Relaxed structures: SrTlSCl

One point defect at a time was put into SrTlSCl: S vacancy; Cl vacancy; Sr vacancy. The perfect cell has 28 atoms. Its lattice was held, and the atoms relaxed.

SrTlSCl (R3m), relaxed in r2SCAN+rVV10 (our DFT code):
{"group": "R3m", "cell": {"a": 4.251, "c": 23.206}, "sites": [["Cl", "3a", 0, 0, 0.211], ["S", "3a", 0, 0, 0.4056], ["Sr", "3a", 0, 0, 0.8081], ["Tl", "3a", 0, 0, 0.9957]]}

SrTlSCl (R3m), relaxed in rVV10 (our DFT code):
{"group": "R3m", "cell": {"a": 4.293, "c": 23.136}, "sites": [["Cl", "3a", 0, 0, 0.212], ["S", "3a", 0, 0, 0.406], ["Sr", "3a", 0, 0, 0.8082], ["Tl", "3a", 0, 0, 0.9942]]}

SrTlSCl (R3m), relaxed in vdW-DF3-opt1 (Quantum ESPRESSO):
{"group": "R3m", "cell": {"a": 4.235, "c": 22.977}, "sites": [["Cl", "3a", 0, 0, 0.2115], ["S", "3a", 0, 0, 0.4057], ["Sr", "3a", 0, 0, 0.8081], ["Tl", "3a", 0, 0, 0.9952]]}

A neutral S vacancy in SrTlSCl (R3m), 28-atom cell, relaxed in r2SCAN+rVV10 (our DFT code):
{"group": "R3", "cell": {"a": 11.247, "c": 23.206}, "sites": [["Cl", "3a", 0, 0, 0.5055], ["Cl", "9b", 0.0473, 0.2336, 0.1721], ["Cl", "9b", 0.1482, 0.7169, 0.5046], ["S", "9b", 0.0507, 0.2417, 0.9769], ["S", "9b", 0.1403, 0.7138, 0.3089], ["Sr", "3a", 0, 0, 0.9099], ["Sr", "9b", 0.0458, 0.238, 0.574], ["Sr", "9b", 0.1371, 0.7162, 0.9043], ["Tl", "3a", 0, 0, 0.7196], ["Tl", "9b", 0.0424, 0.2064, 0.377], ["Tl", "9b", 0.1438, 0.719, 0.7199]]}

A neutral S vacancy in SrTlSCl (R3m), 28-atom cell, relaxed in rVV10 (our DFT code):
{"group": "R3", "cell": {"a": 11.357, "c": 23.136}, "sites": [["Cl", "3a", 0, 0, 0.504], ["Cl", "9b", 0.0472, 0.2324, 0.1714], ["Cl", "9b", 0.1478, 0.7164, 0.5035], ["S", "9b", 0.0505, 0.2415, 0.9764], ["S", "9b", 0.1406, 0.7137, 0.3083], ["Sr", "3a", 0, 0, 0.9096], ["Sr", "9b", 0.0457, 0.238, 0.5735], ["Sr", "9b", 0.1368, 0.7162, 0.9043], ["Tl", "3a", 0, 0, 0.7209], ["Tl", "9b", 0.0429, 0.2087, 0.3792], ["Tl", "9b", 0.1446, 0.72, 0.7212]]}

A neutral Cl vacancy in SrTlSCl (R3m), 28-atom cell, spin-polarized, relaxed in r2SCAN+rVV10 (our DFT code):
{"group": "R3", "cell": {"a": 11.247, "c": 23.206}, "sites": [["Cl", "9b", 0.0473, 0.2377, 0.5981], ["Cl", "9b", 0.1451, 0.7141, 0.9323], ["S", "3a", 0, 0, 0.7363], ["S", "9b", 0.048, 0.2399, 0.4046], ["S", "9b", 0.1428, 0.7138, 0.7363], ["Sr", "3a", 0, 0, 0.3365], ["Sr", "9b", 0.0475, 0.2393, 0.0011], ["Sr", "9b", 0.1427, 0.7145, 0.3343], ["Tl", "3a", 0, 0, 0.1465], ["Tl", "9b", 0.0483, 0.2332, 0.8152], ["Tl", "9b", 0.1417, 0.715, 0.147]]}

A neutral Cl vacancy in SrTlSCl (R3m), 28-atom cell, spin-polarized, relaxed in rVV10 (our DFT code):
{"group": "R3", "cell": {"a": 11.357, "c": 23.136}, "sites": [["Cl", "9b", 0.0466, 0.2375, 0.5967], ["Cl", "9b", 0.1458, 0.7144, 0.9311], ["S", "3a", 0, 0, 0.7354], ["S", "9b", 0.0494, 0.2402, 0.4046], ["S", "9b", 0.1436, 0.7137, 0.7351], ["Sr", "3a", 0, 0, 0.3367], ["Sr", "9b", 0.0477, 0.2417, 0.0015], ["Sr", "9b", 0.1422, 0.7139, 0.3339], ["Tl", "3a", 0, 0, 0.1479], ["Tl", "9b", 0.0487, 0.2323, 0.8169], ["Tl", "9b", 0.1414, 0.7157, 0.1486]]}

A neutral Sr vacancy in SrTlSCl (R3m), 28-atom cell, relaxed in r2SCAN+rVV10 (our DFT code):
27
Lattice="6.3764 -1.2271 -7.7354 4.251 4.9086 7.7354 2.1255 -6.1357 7.7354" pbc="T T T"
Cl 6.301 -1.207 -2.935
Tl 6.53 -3.685 -0.215
Tl 4.242 0.054 -0.167
Tl 8.443 0.048 0.89
S 2.126 -1.247 1.612
S 8.431 2.434 1.579
S 8.519 -4.902 1.664
S 6.445 -1.171 1.708
Sr 6.296 -6.07 3.206
Sr 4.175 -2.552 3.246
Sr 2.128 1.225 3.262
Sr 10.765 1.237 3.367
Sr 6.181 1.413 3.444
Sr 8.702 -2.603 3.475
Cl 6.359 -3.66 4.83
Cl 8.499 0.03 4.752
Cl 2.154 -3.752 4.86
Cl 4.192 -0.096 4.888
Cl 6.516 3.757 4.985
Cl 10.393 -4.061 5.28
Tl 6.536 1.304 7.53
Tl 4.232 -2.587 7.571
Tl 8.221 -2.345 7.6
S 4.123 0.085 9.194
S 8.687 0.145 9.154
S 6.319 -3.762 9.328
Tl 6.448 -1.226 15.087

A neutral Sr vacancy in SrTlSCl (R3m), 28-atom cell, relaxed in rVV10 (our DFT code):
27
Lattice="6.439 -1.2392 -7.7118 4.2926 4.9567 7.7118 2.1463 -6.1959 7.7118" pbc="T T T"
Cl 6.366 -1.232 -2.89
Tl 6.586 -3.715 -0.239
Tl 4.287 0.052 -0.186
Tl 8.523 0.074 0.723
S 2.138 -1.255 1.612
S 8.527 2.47 1.602
S 8.607 -4.954 1.674
S 6.526 -1.183 1.698
Sr 6.363 -6.118 3.215
Sr 4.207 -2.568 3.237
Sr 2.149 1.227 3.261
Sr 10.85 1.25 3.347
Sr 6.265 1.413 3.429
Sr 8.793 -2.622 3.457
Cl 6.424 -3.672 4.829
Cl 8.597 0.012 4.782
Cl 2.16 -3.78 4.854
Cl 4.247 -0.09 4.895
Cl 6.584 3.781 4.983
Cl 10.463 -4.148 5.325
Tl 4.281 -2.599 7.522
Tl 6.583 1.299 7.482
Tl 8.326 -2.367 7.576
S 4.163 0.09 9.147
S 8.76 0.142 9.155
S 6.381 -3.785 9.33
Tl 6.491 -1.238 15.013

A neutral Sr vacancy in SrTlSCl (R3m), 28-atom cell, relaxed in vdW-DF3-opt1 (Quantum ESPRESSO):
27
Lattice="6.3523 -1.2225 -7.6591 4.2349 4.89 7.6591 2.1174 -6.1125 7.6591" pbc="T T T"
Cl 6.278 -1.207 -2.889
Tl 6.503 -3.667 -0.224
Tl 4.226 0.047 -0.17
Tl 8.417 0.056 0.809
S 2.11 -1.235 1.597
S 8.41 2.442 1.577
S 8.485 -4.891 1.653
S 6.424 -1.178 1.687
Sr 6.273 -6.037 3.19
Sr 4.151 -2.535 3.212
Sr 2.121 1.217 3.234
Sr 10.71 1.236 3.329
Sr 8.67 -2.59 3.432
Sr 6.171 1.399 3.397
Cl 8.468 0.02 4.721
Cl 2.136 -3.734 4.811
Cl 6.335 -3.629 4.789
Cl 4.188 -0.09 4.846
Cl 6.496 3.728 4.945
Cl 10.329 -4.067 5.254
Tl 6.501 1.294 7.442
Tl 4.215 -2.572 7.483
Tl 8.217 -2.34 7.525
S 4.125 0.077 9.101
S 8.646 0.141 9.08
S 6.293 -3.736 9.248
Tl 6.412 -1.216 14.944
